Relaxed structures: In4TeSeS2

The S and Te atoms of In4TeSeS2 were arranged in different patterns on the sites that they share. All patterns used one cell of 16 atoms with 6 of these sites, and the atoms and the lattice relaxed.

In4TeSeS2 (P1), Cm order with 50% unlike pairs, relaxed in HSE06+D3 (VASP):
16
Lattice="-1.0016 4.0251 6.8773 1.0014 4.025 -6.8773 -8.808 -2.0124 0.0542" pbc="T T T"
In -7.705 2.012 -6.771
S -0.311 4.025 -4.747
S -4.184 2.013 -3.986
In -5.433 4.026 -3.037
Te -1.21 2.012 -1.374
Te -1.21 6.037 -1.374
Se -4.554 0 -0.528
Se -4.554 4.025 -0.528
In -8.707 2.012 0.107
In -5.947 2.013 0.474
In -5.948 6.038 0.474
S -1.312 4.025 2.13
S -5.185 2.013 2.891
In -9.201 0 3.424
In -9.201 4.025 3.424
In -6.435 4.026 3.84

In4TeSeS2 (P1), Cm order with 50% unlike pairs, relaxed in rev-vdW-DF2 (VASP):
16
Lattice="-1.0003 4.0493 6.9211 0.9981 4.0493 -6.9215 -8.5897 -2.0224 0.0832" pbc="T T T"
In -7.538 2.026 -6.781
S -0.407 4.048 -4.782
S -3.947 2.028 -3.993
In -5.239 4.052 -3.041
Te -1.282 2.024 -1.387
Te -1.283 6.073 -1.387
Se -4.336 0.002 -0.504
Se -4.337 4.052 -0.504
In -8.538 2.026 0.14
In -5.768 2.027 0.502
In -5.769 6.076 0.502
S -1.407 4.048 2.139
S -4.946 2.028 2.929
In -9.025 0.001 3.468
In -9.026 4.051 3.468
In -6.238 4.052 3.88

In4TeSeS2 (P1), Cm order with 50% unlike pairs, relaxed in r2SCAN+D3(BJ) (VASP):
16
Lattice="-0.9943 4.0224 6.8669 0.9922 4.0228 -6.8674 -8.6664 -2.0091 0.0642" pbc="T T T"
In -7.599 2.013 -6.748
S -0.362 4.022 -4.74
S -4.049 2.014 -3.976
In -5.315 4.025 -3.029
Te -1.242 2.011 -1.374
Te -1.243 6.033 -1.374
Se -4.432 0.002 -0.516
Se -4.433 4.025 -0.516
In -8.592 2.013 0.119
In -5.839 2.013 0.481
In -5.84 6.036 0.48
S -1.356 4.021 2.127
S -5.042 2.014 2.891
In -9.074 0.001 3.427
In -9.075 4.024 3.426
In -6.308 4.025 3.838

In4TeSeS2 (P1), Cm order with 60% unlike pairs, relaxed in HSE06+D3 (VASP):
16
Lattice="-0.8284 4.0269 6.8879 0.8296 4.0269 -6.8877 -8.6909 -2.0149 -0.1355" pbc="T T T"
Te -0.861 4.027 -4.711
S -4.229 2.012 -4.216
In -8.193 -0.002 -3.472
In -8.192 4.025 -3.471
In -5.42 4.026 -3.21
S -0.848 2.014 -1.217
S -0.847 6.041 -1.217
Se -4.432 -0.001 -0.751
Se -4.431 4.026 -0.751
In -8.602 2.013 -0.127
In -8.601 6.04 -0.127
In -5.833 2.012 0.252
In -5.832 6.039 0.252
Te -1.69 4.027 2.176
S -5.058 2.012 2.671
In -6.249 4.026 3.678

In4TeSeS2 (P1), Cm order with 60% unlike pairs, relaxed in rev-vdW-DF2 (VASP):
16
Lattice="-0.8404 4.0559 6.9213 0.8376 4.0572 -6.9223 -8.4998 -2.0255 -0.1005" pbc="T T T"
Te -0.931 4.055 -4.743
S -4.029 2.032 -4.201
In -8.039 0.001 -3.46
In -8.041 4.058 -3.461
In -5.257 4.06 -3.193
S -0.93 2.027 -1.234
S -0.932 6.084 -1.234
Se -4.214 0.004 -0.721
Se -4.215 4.06 -0.722
In -8.453 2.031 -0.099
In -8.454 6.087 -0.1
In -5.663 2.032 0.275
In -5.664 6.088 0.275
Te -1.77 4.054 2.179
S -4.868 2.031 2.721
In -6.096 4.059 3.728

In4TeSeS2 (P1), Cm order with 60% unlike pairs, relaxed in r2SCAN+D3(BJ) (VASP):
16
Lattice="-0.8272 4.0268 6.8731 0.8262 4.0271 -6.8734 -8.5701 -2.0126 -0.1236" pbc="T T T"
Te -0.895 4.027 -4.703
S -4.122 2.014 -4.194
In -8.092 0.001 -3.455
In -8.092 4.028 -3.455
In -5.326 4.028 -3.191
S -0.889 2.013 -1.218
S -0.889 6.04 -1.218
Se -4.312 0.001 -0.738
Se -4.312 4.028 -0.738
In -8.502 2.014 -0.119
In -8.502 6.041 -0.12
In -5.731 2.014 0.255
In -5.732 6.041 0.255
Te -1.721 4.027 2.171
S -4.949 2.014 2.679
In -6.152 4.028 3.682

In4TeSeS2 (P1), relaxed in rev-vdW-DF2 (VASP):
16
Lattice="-0.9098 4.0491 6.9561 1.0397 4.0242 -6.9229 -8.6363 -2.1541 0.0431" pbc="T T T"
S -0.393 4.081 -4.787
S -4.019 1.868 -4.039
In -8.091 -0.031 -3.373
In 0.567 6.04 -3.436
In -5.304 3.826 -3.025
S -0.934 2.079 -1.317
S -0.842 6.118 -1.292
Se -4.313 3.882 -0.553
Se -4.32 -0.155 -0.534
In -8.63 -2.103 0.029
In -8.547 1.915 -0.016
In -5.774 1.871 0.393
In -5.707 5.93 0.467
Te -1.74 4.146 2.109
Te -4.624 1.84 2.972
In -6.219 3.964 3.944

In4TeSeS2 (P1), relaxed in r2SCAN+D3(BJ) (VASP):
16
Lattice="-0.902 4.0172 6.904 1.0491 3.9968 -6.8711 -8.723 -2.1552 0.0323" pbc="T T T"
S -0.334 4.062 -4.751
S -4.115 1.834 -4.015
In -8.152 -0.046 -3.365
In -8.116 3.849 -3.377
In -5.366 3.789 -3.009
S -0.88 2.071 -1.308
S -0.782 6.082 -1.282
Se -4.409 3.834 -0.553
Se -4.43 -0.176 -0.538
In -8.693 -2.098 0.017
In -8.605 1.891 -0.024
In -5.85 1.84 0.386
In -5.776 5.868 0.459
Te -1.695 4.118 2.091
Te -4.707 1.811 2.942
In -6.292 3.914 3.905

In4TeSeS2 (P1), Cm order with 30% unlike pairs, relaxed in HSE06+D3 (VASP):
16
Lattice="-0.9284 4.0272 6.8985 0.9278 4.0276 -6.8988 -8.6942 -2.0133 -0.0169" pbc="T T T"
S -0.452 4.028 -4.744
Te -3.841 2.015 -4.042
In 0.441 2.014 -3.442
In -5.496 4.028 -3.065
S -0.942 2.013 -1.291
S -0.942 6.041 -1.291
Se -4.552 0 -0.626
Se -4.553 4.027 -0.626
In -0.021 0 -0.01
In -0.022 4.027 -0.01
In -5.945 2.014 0.325
In -5.945 6.041 0.324
S -1.38 4.027 2.155
Te -4.769 2.015 2.857
In -0.487 2.014 3.457
In -6.424 4.028 3.834

In4TeSeS2 (P1), Cm order with 30% unlike pairs, relaxed in rev-vdW-DF2 (VASP):
16
Lattice="-0.9306 4.0575 6.9465 0.9269 4.0584 -6.9475 -8.4778 -2.0252 0.013" pbc="T T T"
S -0.525 4.057 -4.788
Te -3.638 2.034 -4.043
In 0.394 2.028 -3.466
In -5.315 4.062 -3.055
S -1.032 2.027 -1.304
S -1.034 6.085 -1.304
Se -4.314 0.004 -0.603
Se -4.316 4.062 -0.603
In -0.059 -0.001 -0.021
In -0.061 4.056 -0.022
In -5.75 2.032 0.344
In -5.752 6.09 0.344
S -1.454 4.056 2.159
Te -4.567 2.033 2.904
In -0.535 2.028 3.481
In -6.244 4.062 3.892

In4TeSeS2 (P1), Cm order with 30% unlike pairs, relaxed in r2SCAN+D3(BJ) (VASP):
16
Lattice="-0.924 4.0273 6.8945 0.9232 4.0274 -6.8946 -8.5354 -2.013 -0.0012" pbc="T T T"
S -0.487 4.027 -4.748
Te -3.713 2.014 -4.024
In 0.409 2.014 -3.439
In -5.374 4.028 -3.044
S -0.988 2.014 -1.29
S -0.989 6.041 -1.29
Se -4.397 0.001 -0.611
Se -4.397 4.028 -0.611
In -0.041 0 -0.017
In -0.041 4.027 -0.017
In -5.807 2.014 0.331
In -5.808 6.042 0.331
S -1.411 4.027 2.146
Te -4.636 2.014 2.87
In -0.514 2.014 3.456
In -6.297 4.028 3.851
